Relaxed structures: NbMoS2Se2

Biaxial strain was applied to NbMoS2Se2 in the (0001) plane. Positive strain is tensile. The atoms and the rest of the lattice relaxed, so that the only stress is the imposed one.

NbMoS2Se2 (P3m1), -1.2% biaxial strain in the (0001) plane, relaxed in PBE+D3(BJ) (VASP):
{"group": "P3m1", "cell": {"a": 3.247, "c": 12.358}, "sites": [["Mo", "1a", 0, 0, 0.7606], ["Nb", "1c", "2/3", "1/3", 0.2388], ["S", "1a", 0, 0, 0.1127], ["S", "1c", "2/3", "1/3", 0.883], ["Se", "1a", 0, 0, 0.3819], ["Se", "1c", "2/3", "1/3", 0.623]]}

NbMoS2Se2 (P3m1), -2.4% biaxial strain in the (0001) plane, relaxed in PBE+D3(BJ) (VASP):
{"group": "P3m1", "cell": {"a": 3.208, "c": 12.419}, "sites": [["Mo", "1a", 0, 0, 0.7612], ["Nb", "1c", "2/3", "1/3", 0.2383], ["S", "1a", 0, 0, 0.1115], ["S", "1c", "2/3", "1/3", 0.8841], ["Se", "1a", 0, 0, 0.382], ["Se", "1c", "2/3", "1/3", 0.623]]}

NbMoS2Se2 (P3m1), -3.6% biaxial strain in the (0001) plane, relaxed in PBE+D3(BJ) (VASP):
{"group": "P3m1", "cell": {"a": 3.168, "c": 12.474}, "sites": [["Mo", "1a", 0, 0, 0.7617], ["Nb", "1c", "2/3", "1/3", 0.2378], ["S", "1a", 0, 0, 0.1103], ["S", "1c", "2/3", "1/3", 0.8852], ["Se", "1a", 0, 0, 0.3821], ["Se", "1c", "2/3", "1/3", 0.6229]]}

NbMoS2Se2 (P3m1), -3.6% biaxial strain in the (0001) plane, other dimensions held, relaxed in PBE+D3(BJ) (VASP):
{"group": "P3m1", "cell": {"a": 3.168, "c": 12.303}, "sites": [["Mo", "1a", 0, 0, 0.7615], ["Nb", "1c", "2/3", "1/3", 0.2381], ["S", "1a", 0, 0, 0.1091], ["S", "1c", "2/3", "1/3", 0.8863], ["Se", "1a", 0, 0, 0.384], ["Se", "1c", "2/3", "1/3", 0.6209]]}
